Orthorhombic KNb2VO8 from first principles

The starting structure is that of NaNb3O8 (Pmmn), with the Nb on one of its sites replaced by V, and Na replaced by K.

VASP relaxed the atoms and the lattice in PBE+U, with PBE PAW potentials (O, K_sv, V_pv, Nb_pv), a 520 eV cutoff, Gaussian smearing of 0.05 eV, U = 3.25 eV on V d and 6×3×2 k-points along the computed cell's own vectors. r2SCAN was run once at that geometry, with no U, from the same starting spins. The spins are collinear and spin–orbit coupling is left out, so no moment has an orbital part. An atom's moment is the part within a sphere round it, so the atoms' moments needn't add up to the cell's.

Computing times, on virtual CPUs of a shared server
Method | k-points | Work | Runs | Total CPU time
PBE+U (VASP) | 6×3×2 | 1 cell of 24 atoms, relaxed | 3 | 2 h
r2SCAN (VASP) | 6×3×2 | 1 cell of 24 atoms, fixed geometry | 1 | 86 min
A total includes any relaxation, mostly from another method's geometry, and further runs for band edges, spin states, other properties or references, whose cells and meshes can differ.

The PBE+U formation energy is against the pure elements, each relaxed by the same method but with no U on V. It includes the fitted corrections of Wang et al. (2021) that the Materials Project uses: −0.687 eV for each O and −1.700 eV for each V. In a test on known compounds, such values lay typically 0.05 eV per atom from measured enthalpies, and over 0.18 in one case of ten. It doesn't show whether the crystal is stable against other compounds.

The crystal is orthorhombic, Pmmn (No. 59, origin choice 1), with a = 3.767 Å, b = 9.112 Å, c = 10.944 Å. These and the sites are of the conventional cell, and the computed one has 24 atoms.

Element | Site | Position | Spin moment in PBE+U (μB) | Spin moment in r2SCAN (μB)
O | 4e | 0, 0.1908, 0.8505 | 0.00 | 0.00
O | 4e | 0, 0.1451, 0.5871 | 0.00 | 0.00
O | 4e | 0, 0.1560, 0.3312 | 0.00 | 0.00
O | 2b | 1/2, 0, 0.4411 | 0.00 | 0.00
O | 2b | 1/2, 0, 0.1856 | 0.00 | 0.00
K | 2b | 0, 1/2, 0.0612 | 0.00 | 0.00
V | 2a | 0, 0, 0.4898 | 0.00 | 0.00
Nb | 4e | 0, 0.3130, 0.7230 | 0.00 | 0.00

Property | Method and value
Net spin moment of the 24-atom cell | PBE+U gives 0.00 μB, r2SCAN gives 0.02 μB
Formation energy | PBE+U gives −2.769 eV/atom
Volume | PBE+U gives 15.65 Å³ per atom

In PBE+U the state given has no atom with a moment of 0.1 μB or more, and a gap at the computed k-points. Its spins started with sizes of 3 μB on V and 0.6 μB on Nb. The crystal was first relaxed from a start with parallel spins, and one other pattern of signs was then tried at that geometry. That ended with much the same moments as the first. An order that wasn't tried may lie lower. The relaxation kept the symmetry of the atoms and their starting spins. Any distortions of under 0.02 Å were then averaged out.